Relaxed structures: WMo3S7Se

A uniaxial stress strained WMo3S7Se along [1-100]. Positive strain is tensile. The atoms and the rest of the lattice relaxed, so that the only stress is the imposed one.

WMo3S7Se (P3m1), -1.5% uniaxial strain along [1-100], relaxed in PBE+D3(BJ) (VASP):
{"group": "Cm", "cell": {"a": 5.399, "b": 3.176, "c": 24.383, "beta": 90.0}, "sites": [["Mo", "2a", 0.1668, 0.5, 0.6206], ["Mo", "2a", 0.4997, 0.5, 0.8775], ["Mo", "2a", 0.4998, 0.5, 0.3738], ["S", "2a", 0.0015, 0, 0.5569], ["S", "2a", 0.0016, 0, 0.0609], ["S", "2a", 0.0016, 0, 0.1903], ["S", "2a", 0.1651, 0.5, 0.8132], ["S", "2a", 0.1652, 0.5, 0.9417], ["S", "2a", 0.1652, 0.5, 0.3096], ["S", "2a", 0.1653, 0.5, 0.4381], ["Se", "2a", 0.0014, 0, 0.6918], ["W", "2a", 0.167, 0.5, 0.1256]]}

WMo3S7Se (P3m1), -3% uniaxial strain along [1-100], relaxed in PBE+D3(BJ) (VASP):
{"group": "Cm", "cell": {"a": 5.317, "b": 3.188, "c": 24.424, "beta": 90.02}, "sites": [["Mo", "2a", 0.1675, 0.5, 0.3794], ["Mo", "2a", 0.4987, 0.5, 0.1225], ["Mo", "2a", 0.4989, 0.5, 0.6262], ["S", "2a", 0.0038, 0, 0.4432], ["S", "2a", 0.0038, 0, 0.8096], ["S", "2a", 0.004, 0, 0.9393], ["S", "2a", 0.1628, 0.5, 0.0582], ["S", "2a", 0.1629, 0.5, 0.1869], ["S", "2a", 0.163, 0.5, 0.5618], ["S", "2a", 0.1632, 0.5, 0.6905], ["Se", "2a", 0.0034, 0, 0.308], ["W", "2a", 0.168, 0.5, 0.8745]]}

WMo3S7Se (P3m1), -4.5% uniaxial strain along [1-100], relaxed in PBE+D3(BJ) (VASP):
{"group": "Cm", "cell": {"a": 5.235, "b": 3.203, "c": 24.462, "beta": 90.01}, "sites": [["Mo", "2a", 0.168, 0.5, 0.6206], ["Mo", "2a", 0.4979, 0.5, 0.8775], ["Mo", "2a", 0.4984, 0.5, 0.3738], ["S", "2a", 0.0059, 0, 0.5567], ["S", "2a", 0.0061, 0, 0.0606], ["S", "2a", 0.0061, 0, 0.1905], ["S", "2a", 0.1605, 0.5, 0.8131], ["S", "2a", 0.1606, 0.5, 0.942], ["S", "2a", 0.161, 0.5, 0.3094], ["S", "2a", 0.1611, 0.5, 0.4383], ["Se", "2a", 0.0056, 0, 0.6921], ["W", "2a", 0.1687, 0.5, 0.1255]]}

WMo3S7Se (P3m1), -4.5% uniaxial strain along [1-100], other dimensions held, relaxed in PBE+D3(BJ) (VASP):
{"group": "Cm", "cell": {"a": 5.235, "b": 3.165, "c": 24.336, "beta": 90.0}, "sites": [["Mo", "2a", 0.1673, 0.5, 0.3795], ["Mo", "2a", 0.4987, 0.5, 0.1224], ["Mo", "2a", 0.4991, 0.5, 0.6263], ["S", "2a", 0.0042, 0, 0.444], ["S", "2a", 0.0046, 0, 0.8088], ["S", "2a", 0.0046, 0, 0.9399], ["S", "2a", 0.1622, 0.5, 0.1875], ["S", "2a", 0.1622, 0.5, 0.0574], ["S", "2a", 0.1625, 0.5, 0.6913], ["S", "2a", 0.1626, 0.5, 0.5612], ["Se", "2a", 0.0039, 0, 0.3073], ["W", "2a", 0.1681, 0.5, 0.8744]]}
